Monoclinic Y4Si5Ge from first principles

Y4Si5Ge was modelled from Y2Ge3 (Immm) by replacing 83.3% of the Ge by Si in an ordered pattern.

r2SCAN: meta-GGA DFT (VASP), gave the structure
PBEsol: plane-wave DFT (Quantum ESPRESSO), relaxed for itself
PET-OMAD-S: machine-learned potential, relaxed for itself

Computing times, on virtual CPUs of a shared Intel Xeon server
Method | k-points | One run
r2SCAN (VASP) | 6×6×5 | not given
r2SCAN (GPAW) | 6×6×5 | 5.1 min on 8 CPUs
PBEsol (Quantum ESPRESSO) | 6×6×5 | not given
mBEEF (VASP) | 6×6×5 | not given
PET-OMAD-S | n/a | under 1 s on 1 CPU
One run is the wall time to compute the 10-atom cell from scratch, at fixed geometry with those k-points, plus any analysis of its bands, orbitals and charges, which differs between methods.

The density of states is a broadened average over interpolated bands, and can be 20% or more from the value at the Fermi level itself.

Property | r2SCAN | PBEsol | PET-OMAD-S
Formation energy (eV/atom) | −0.730 | −0.784 | −0.783
Volume per atom (Å³) | 20.28 | 19.59 | 19.74
Bulk modulus (GPa) | n/a | n/a | 83
Density of states within 0.4 eV of E_F (states/eV per atom) | 0.29 | 0.31 | n/a

It has no band gap in r2SCAN, and the states at the Fermi level are mainly Y d and Si p.

At 0 K, PET-OMAD-S finds no imaginary vibration in a supercell of 80 atoms. Its r2SCAN energy of mixing from Y2Ge3 and Y2Si3 in the Immm structure is +4 meV/atom.

The crystal is monoclinic (C2/m). Its primitive cell in extended XYZ format, in Å:
10
Lattice="-1.984 3.0299 -4.2233 1.984 -3.0299 -4.2233 -3.9607 -6.055 0" pbc="T T T"
Si -3.963 -3.026 -4.223
Si -1.944 -7.261 -4.223
Si -2.016 -1.2 -4.223
Si -2.013 -4.851 -4.223
Si -1.948 1.203 -4.223
Ge 0.002 -3.029 -4.223
Y -3.951 -6.06 -6.113
Y -1.99 -3.022 -1.89
Y -3.951 -6.06 -2.333
Y -1.99 -3.022 -6.557